Relaxed structures: Mn3FeZn2Al2

In Mn3FeZn2Al2, every Zn atom was replaced by V or Hg. Each began in the structure of Mn3FeZn2Al2, and the atoms and the lattice relaxed within its symmetry.

Mn3FeZn2Al2 (Fmmm), spin-polarized, relaxed in PBEsol (our DFT code):
{"group": "Fmmm", "cell": {"a": 7.13, "b": 7.492, "c": 7.522}, "sites": [["Al", "8e", 0.25, 0.25, 0], ["Fe", "4a", 0, 0, 0], ["Mn", "4b", 0, 0, 0.5], ["Mn", "8c", 0, 0.25, 0.25], ["Zn", "8d", 0.25, 0, 0.25]]}

Mn3FeZn2Al2 (Fmmm), spin-polarized, relaxed in optPBE-vdW (VASP):
{"group": "Fmmm", "cell": {"a": 7.269, "b": 7.612, "c": 7.654}, "sites": [["Al", "8e", 0.25, 0.25, 0], ["Fe", "4a", 0, 0, 0], ["Mn", "4b", 0, 0, 0.5], ["Mn", "8c", 0, 0.25, 0.25], ["Zn", "8d", 0.25, 0, 0.25]]}

Mn3FeZn2Al2 (Fmmm), spin-polarized, relaxed in HSE06 (our DFT code) (doubtful):
{"group": "Fmmm", "cell": {"a": 7.768, "b": 7.849, "c": 7.862}, "sites": [["Al", "8d", 0.25, 0, 0.25], ["Fe", "4a", 0, 0, 0], ["Mn", "4b", 0, 0, 0.5], ["Mn", "8e", 0.25, 0.25, 0], ["Zn", "8c", 0, 0.25, 0.25]]}

Mn3FeV2Al2 (Fmmm), spin-polarized, relaxed in optPBE-vdW (VASP) (doubtful):
{"group": "Fmmm", "cell": {"a": 5.909, "b": 8.062, "c": 8.147}, "sites": [["Al", "8e", 0.25, 0.25, 0], ["Fe", "4a", 0, 0, 0], ["Mn", "4b", 0, 0, 0.5], ["Mn", "8c", 0, 0.25, 0.25], ["V", "8d", 0.25, 0, 0.25]]}

Mn3FeV2Al2 (Fmmm), spin-polarized, relaxed in r2SCAN (our DFT code) (doubtful):
{"group": "Fmmm", "cell": {"a": 6.141, "b": 8.395, "c": 8.432}, "sites": [["Al", "8d", 0.25, 0, 0.25], ["Fe", "4b", 0, 0, 0.5], ["Mn", "4a", 0, 0, 0], ["Mn", "8c", 0, 0.25, 0.25], ["V", "8e", 0.25, 0.25, 0]]}

Mn3FeHg2Al2 (Fmmm), spin-polarized, relaxed in optPBE-vdW (VASP):
{"group": "Fmmm", "cell": {"a": 7.815, "b": 7.924, "c": 7.924}, "sites": [["Al", "8d", 0.25, 0, 0.25], ["Fe", "4a", 0, 0, 0], ["Hg", "8c", 0, 0.25, 0.25], ["Mn", "4b", 0, 0, 0.5], ["Mn", "8e", 0.25, 0.25, 0]]}

Mn3FeHg2Al2 (Fmmm), spin-polarized, relaxed in r2SCAN (our DFT code) (doubtful):
{"group": "Fmmm", "cell": {"a": 7.882, "b": 7.963, "c": 8.033}, "sites": [["Al", "8d", 0.25, 0, 0.25], ["Fe", "4a", 0, 0, 0], ["Hg", "8c", 0, 0.25, 0.25], ["Mn", "4b", 0, 0, 0.5], ["Mn", "8e", 0.25, 0.25, 0]]}

Mn3FeHg2Al2 (Fmmm), spin-polarized, relaxed in HSE06 (our DFT code) (doubtful):
{"group": "Fmmm", "cell": {"a": 7.959, "b": 8.054, "c": 8.32}, "sites": [["Al", "8d", 0.25, 0, 0.25], ["Fe", "4a", 0, 0, 0], ["Hg", "8c", 0, 0.25, 0.25], ["Mn", "4b", 0, 0, 0.5], ["Mn", "8e", 0.25, 0.25, 0]]}

Mn3FeHg2Al2 (Fmmm), held on the lattice of Mn3FeZn2Al2, spin-polarized, relaxed in PBEsol (our DFT code):
{"group": "Fmmm", "cell": {"a": 7.13, "b": 7.492, "c": 7.522}, "sites": [["Al", "8e", 0.25, 0.25, 0], ["Fe", "4a", 0, 0, 0], ["Hg", "8d", 0.25, 0, 0.25], ["Mn", "4b", 0, 0, 0.5], ["Mn", "8c", 0, 0.25, 0.25]]}

Mn3FeHg2Al2 (Fmmm), held on the lattice of Mn3FeZn2Al2, spin-polarized, relaxed in optPBE-vdW (VASP):
{"group": "Fmmm", "cell": {"a": 7.269, "b": 7.612, "c": 7.654}, "sites": [["Al", "8e", 0.25, 0.25, 0], ["Fe", "4a", 0, 0, 0], ["Hg", "8d", 0.25, 0, 0.25], ["Mn", "4b", 0, 0, 0.5], ["Mn", "8c", 0, 0.25, 0.25]]}

Mn3FeHg2Al2 (Fmmm), held on the lattice of Mn3FeZn2Al2, spin-polarized, relaxed in r2SCAN (our DFT code):
{"group": "Fmmm", "cell": {"a": 7.485, "b": 7.517, "c": 7.577}, "sites": [["Al", "8e", 0.25, 0.25, 0], ["Fe", "4a", 0, 0, 0], ["Hg", "8c", 0, 0.25, 0.25], ["Mn", "4b", 0, 0, 0.5], ["Mn", "8d", 0.25, 0, 0.25]]}

Mn3FeHg2Al2 (Fmmm), held on the lattice of Mn3FeZn2Al2, spin-polarized, relaxed in HSE06 (our DFT code) (doubtful):
{"group": "Fmmm", "cell": {"a": 7.768, "b": 7.849, "c": 7.863}, "sites": [["Al", "8d", 0.25, 0, 0.25], ["Fe", "4a", 0, 0, 0], ["Hg", "8c", 0, 0.25, 0.25], ["Mn", "4b", 0, 0, 0.5], ["Mn", "8e", 0.25, 0.25, 0]]}
